Relaxed structures: Ga3Al3PAs5

One point defect at a time was put into Ga3Al3PAs5: Ga-on-Al antisite (site 2 of 3); As vacancy (site 1 of 5); Al interstitial. The perfect cell has 24 atoms. Its lattice was held, and the atoms relaxed.

A neutral Ga-on-Al antisite (site 2 of 3) in Ga3Al3PAs5 (P1), 24-atom cell, relaxed in r2SCAN:
24
Lattice="0 -7.9751 0 2.3026 -3.9876 -6.5113 8.053 1.9938 6.5091" pbc="T T T"
Ga 1.158 -9.969 -3.261
Ga 4.59 -7.975 -3.309
Ga 1.156 -5.981 -3.26
Ga 4.591 -3.987 -3.307
As 6.894 -7.976 -2.456
As 6.896 -3.988 -2.461
As 3.453 -5.981 -2.439
As 3.453 -1.994 -2.438
Al 6.896 -7.975 -0.011
Al 3.4 -5.98 0.032
Ga 0.057 -3.988 0.026
Ga 6.895 -3.987 -0.013
Al 3.401 -1.995 0.033
Ga 0.059 0 0.027
As 9.218 -7.975 0.803
As 5.734 -5.983 0.816
P 2.304 -3.987 0.813
As 9.218 -3.987 0.805
As 5.734 -1.992 0.816
P 2.307 -0.001 0.814
Al 5.759 -5.978 3.262
Al 5.759 -1.998 3.262
As 8.065 -5.982 4.083
As 8.065 -1.994 4.083

A neutral Ga-on-Al antisite (site 2 of 3) in Ga3Al3PAs5 (P1), 24-atom cell, relaxed in PBEsol:
24
Lattice="0 -7.9673 0.0002 2.2948 -3.9835 -6.5006 8.0448 1.9917 6.5052" pbc="T T T"
Ga 1.154 -9.959 -3.256
Ga 4.579 -7.967 -3.304
Ga 1.151 -5.975 -3.256
Ga 4.581 -3.983 -3.301
As 6.878 -7.968 -2.45
As 6.881 -3.984 -2.453
As 3.445 -5.975 -2.436
As 3.446 -1.992 -2.434
Al 6.885 -7.967 -0.008
Al 3.392 -5.974 0.036
Ga 0.059 -3.983 0.029
Ga 6.885 -3.983 -0.01
Al 3.393 -1.993 0.036
Ga 0.062 0 0.029
As 9.206 -7.968 0.808
As 5.726 -5.975 0.818
P 2.299 -3.983 0.814
As 9.204 -3.984 0.809
As 5.726 -1.992 0.818
P 2.303 -0.001 0.816
Al 5.755 -5.973 3.263
Al 5.755 -1.996 3.263
As 8.059 -5.976 4.086
As 8.059 -1.992 4.086

A neutral As vacancy (site 1 of 5) in Ga3Al3PAs5 (P1), 24-atom cell, relaxed in r2SCAN:
23
Lattice="0 -7.9751 0 2.3026 -3.9876 -6.5113 8.053 1.9938 6.5091" pbc="T T T"
Ga 4.758 -7.76 -3.412
Ga 4.456 -3.91 -3.369
Ga 1.655 -2.118 -2.878
As 3.408 -5.976 -2.462
As 6.808 -3.96 -2.493
As 7.003 -7.968 -2.423
Al 3.23 -1.977 -0.15
Ga 10.347 -9.926 0.014
Al 3.395 -6.001 0.02
Al 6.864 -3.973 -0.039
Al 6.934 -7.978 0.066
Ga 10.315 -6.049 0.053
As 5.617 -1.983 0.7
P 2.247 -7.972 0.757
As 5.727 -5.977 0.804
P 2.265 -3.994 0.754
As 9.182 -3.988 0.798
As 9.243 -8.007 1.049
Al 5.814 -6.027 3.248
Ga 9.131 -4.045 3.25
Al 5.749 -1.932 3.184
As 8.139 -6.106 4.089
As 8.087 -2 4.105

A neutral As vacancy (site 1 of 5) in Ga3Al3PAs5 (P1), 24-atom cell, relaxed in PBEsol:
23
Lattice="0 -7.9673 0.0002 2.2948 -3.9835 -6.5006 8.0448 1.9917 6.5052" pbc="T T T"
Ga 4.757 -7.754 -3.401
Ga 4.421 -3.887 -3.361
Ga 1.707 -2.14 -2.855
As 3.392 -5.965 -2.46
As 6.772 -3.948 -2.49
As 7.01 -7.958 -2.409
Al 3.215 -1.973 -0.18
Ga 10.328 -9.911 0.014
Al 3.381 -5.994 0.023
Al 6.853 -3.964 -0.035
Al 6.929 -7.97 0.081
Ga 10.293 -6.048 0.066
As 5.594 -1.977 0.694
P 2.237 -7.965 0.757
As 5.715 -5.968 0.805
P 2.257 -3.985 0.752
As 9.17 -3.981 0.801
As 9.233 -8.003 1.081
Al 5.818 -6.028 3.249
Al 5.739 -1.916 3.176
Ga 9.106 -4.05 3.251
As 8.15 -6.131 4.083
As 8.084 -1.994 4.108

A neutral Al interstitial in Ga3Al3PAs5 (P1), 24-atom cell, relaxed in r2SCAN:
25
Lattice="0 -7.9751 0 2.3026 -3.9876 -6.5113 8.053 1.9938 6.5091" pbc="T T T"
Al 4.574 -3.988 -3.523
Ga 4.59 -7.984 -3.423
As 3.426 -9.955 -2.562
As 6.881 -7.975 -2.553
As 6.919 -3.981 -2.572
As 3.447 -5.997 -2.545
Ga 4.621 -3.974 -0.928
Al 6.91 -7.975 -0.118
Ga 0.075 -4.01 -0.077
Al 7.038 -3.987 -0.05
Al 3.362 -6.054 -0.032
Al 3.347 -1.936 -0.043
P 2.228 -7.977 0.665
As 9.206 -7.966 0.706
As 5.757 -6.004 0.744
P 2.306 -3.997 0.719
As 9.307 -3.994 0.739
As 5.757 -1.966 0.75
Ga 9.173 -7.982 3.14
Al 5.765 -5.961 3.176
Ga 9.192 -3.979 3.17
Al 5.768 -2.011 3.188
As 8.058 -5.979 3.973
As 8.062 -1.991 3.995
Ga 8.043 -5.96 6.399

A neutral Al interstitial in Ga3Al3PAs5 (P1), 24-atom cell, relaxed in PBEsol:
25
Lattice="0 -7.9673 0.0002 2.2948 -3.9835 -6.5006 8.0448 1.9917 6.5052" pbc="T T T"
Al 4.565 -3.982 -3.524
Ga 4.576 -7.975 -3.419
As 3.421 -9.947 -2.551
As 6.9 -3.978 -2.561
As 6.86 -7.969 -2.548
As 3.446 -5.988 -2.532
Ga 4.621 -3.974 -0.918
Al 6.893 -7.967 -0.117
Ga 0.09 -4.012 -0.08
Al 3.352 -6.059 -0.022
Al 7.051 -3.985 -0.039
Al 3.338 -1.923 -0.036
P 2.198 -7.968 0.656
As 9.188 -7.949 0.713
As 5.744 -5.991 0.741
P 2.316 -3.993 0.715
As 5.746 -1.972 0.749
As 9.317 -3.996 0.754
Ga 9.165 -7.977 3.144
Al 5.754 -5.954 3.174
Ga 9.185 -3.97 3.18
Al 5.757 -2.013 3.188
As 8.049 -5.974 3.967
As 8.05 -1.988 3.996
Ga 8.014 -5.948 6.387
